Relaxed structures: LaYAuCuO4

In LaYAuCuO4, one Cu atom in 6 was replaced by Mn or Ag. All runs used one cell of 48 atoms, in which the atoms and the lattice relaxed.

LaYAuCuO4 (P-6m2), relaxed in PBEsol:
{"group": "P-6m2", "cell": {"a": 3.688, "c": 23.088}, "sites": [["Au", "1c", "1/3", "2/3", 0], ["Au", "1d", "1/3", "2/3", 0.5], ["Cu", "2i", "2/3", "1/3", 0.2565], ["La", "2g", 0, 0, 0.1318], ["O", "2h", "1/3", "2/3", 0.0863], ["O", "2h", "1/3", "2/3", 0.4135], ["O", "2i", "2/3", "1/3", 0.1789], ["O", "2i", "2/3", "1/3", 0.3341], ["Y", "2g", 0, 0, 0.3746]]}

Mn substituting for Cu in LaYAuCuO4 (P-6m2), 1 in 6, spin-polarized, relaxed in PBEsol:
{"group": "P31m", "cell": {"a": 6.391, "c": 23.118}, "sites": [["Au", "3c", 0, 0.3326, 0.9996], ["Au", "3c", 0, 0.333, 0.5004], ["Cu", "1a", 0, 0, 0.7435], ["Cu", "2b", "1/3", "2/3", 0.2565], ["Cu", "2b", "1/3", "2/3", 0.7435], ["La", "3c", 0, 0.6645, 0.1311], ["La", "3c", 0, 0.6667, 0.8679], ["Mn", "1a", 0, 0, 0.2569], ["O", "1a", 0, 0, 0.1779], ["O", "1a", 0, 0, 0.3354], ["O", "1a", 0, 0, 0.666], ["O", "1a", 0, 0, 0.821], ["O", "2b", "1/3", "2/3", 0.1783], ["O", "2b", "1/3", "2/3", 0.3347], ["O", "2b", "1/3", "2/3", 0.666], ["O", "2b", "1/3", "2/3", 0.821], ["O", "3c", 0, 0.3324, 0.0857], ["O", "3c", 0, 0.3328, 0.414], ["O", "3c", 0, 0.3333, 0.5868], ["O", "3c", 0, 0.3333, 0.9134], ["Y", "3c", 0, 0.6632, 0.3754], ["Y", "3c", 0, 0.6667, 0.6255]]}

Ag substituting for Cu in LaYAuCuO4 (P-6m2), 1 in 6, relaxed in PBEsol:
{"group": "P31m", "cell": {"a": 6.384, "c": 23.247}, "sites": [["Ag", "1a", 0, 0, 0.7438], ["Au", "3c", 0, 0.6643, 0.4984], ["Au", "3c", 0, 0.6667, 0.0016], ["Cu", "1a", 0, 0, 0.2565], ["Cu", "2b", "1/3", "2/3", 0.2565], ["Cu", "2b", "1/3", "2/3", 0.7435], ["La", "3c", 0, 0.3333, 0.1326], ["La", "3c", 0, 0.3352, 0.8705], ["O", "1a", 0, 0, 0.1794], ["O", "1a", 0, 0, 0.3336], ["O", "1a", 0, 0, 0.6583], ["O", "1a", 0, 0, 0.8293], ["O", "2b", "1/3", "2/3", 0.1794], ["O", "2b", "1/3", "2/3", 0.3336], ["O", "2b", "1/3", "2/3", 0.6658], ["O", "2b", "1/3", "2/3", 0.8211], ["O", "3c", 0, 0.6627, 0.5843], ["O", "3c", 0, 0.6662, 0.9159], ["O", "3c", 0, 0.6667, 0.4125], ["O", "3c", 0, 0.6667, 0.0873], ["Y", "3c", 0, 0.3333, 0.3738], ["Y", "3c", 0, 0.3342, 0.623]]}
